La2PbHfO6 (R-3)

La2PbHfO6 was built from La2PbTiO6 (R-3; itself made from MgLa2TiO6 by substitution) by replacing Ti by Hf.

How was it computed?
PBE: plane-wave DFT (Quantum ESPRESSO), gave the structure
r2SCANh: hybrid DFT (VASP), at the PBE geometry
SevenNet-l3i5: machine-learned potential, relaxed for itself
PBEsol: plane-wave DFT (VASP), at the PBE geometry

Computing times, on virtual CPUs of a shared server
Method | k-points | One run
PBE (Quantum ESPRESSO) | 5×5×5 | 3.5 min on 8 CPUs
PBEsol (VASP) | 5×5×5 | not given
revTPSS (VASP) | 5×5×5 | not given
r2SCANh (VASP) | 3×3×3 | not given
SevenNet-l3i5 | n/a | under 1 s on 1 CPU
One run is the wall time to compute the 10-atom cell from scratch, at fixed geometry with those k-points, plus any analysis of its bands, orbitals and charges, which differs between methods.

Spin-orbit coupling is left out of the properties listed below, though the crystal holds Pb.

Where are the atoms?
{"space_group": "R-3 (No. 148, hexagonal axes)", "abc_angstrom": [6.211, 6.211, 14.907], "angles": [90, 90, 120], "sites": [["O", "18f", 0.2632, 0.2713, 0.0867], ["Hf", "3a", 0, 0, 0], ["La", "6c", 0, 0, 0.2222], ["Pb", "3b", 0, 0, 0.5]]}

La has 6 O at 2.37 to 2.61 Å; Hf has 6 O at 2.10 Å; Pb has 6 O at 2.56 Å.

What is known of its stability?
At 0 K, SevenNet-l3i5 finds no imaginary vibration in a supercell of 80 atoms.

What does the calculation predict?
Property | Method and value
Band gap (eV) | PBE gives 2.55, r2SCANh gives 3.52, PBEsol gives 2.49
Formation energy (eV/atom) | PBE gives −2.879, SevenNet-l3i5 gives −2.944
Volume per atom (Å³) | PBE gives 16.60, SevenNet-l3i5 gives 16.69
Bulk modulus (GPa) | SevenNet-l3i5 gives 94
Harmonic-mean hole mass (m_e) | PBEsol gives 0.94

In PBE the gap is indirect; the valence edge is mainly O p; the conduction edge is mainly Pb p and La d.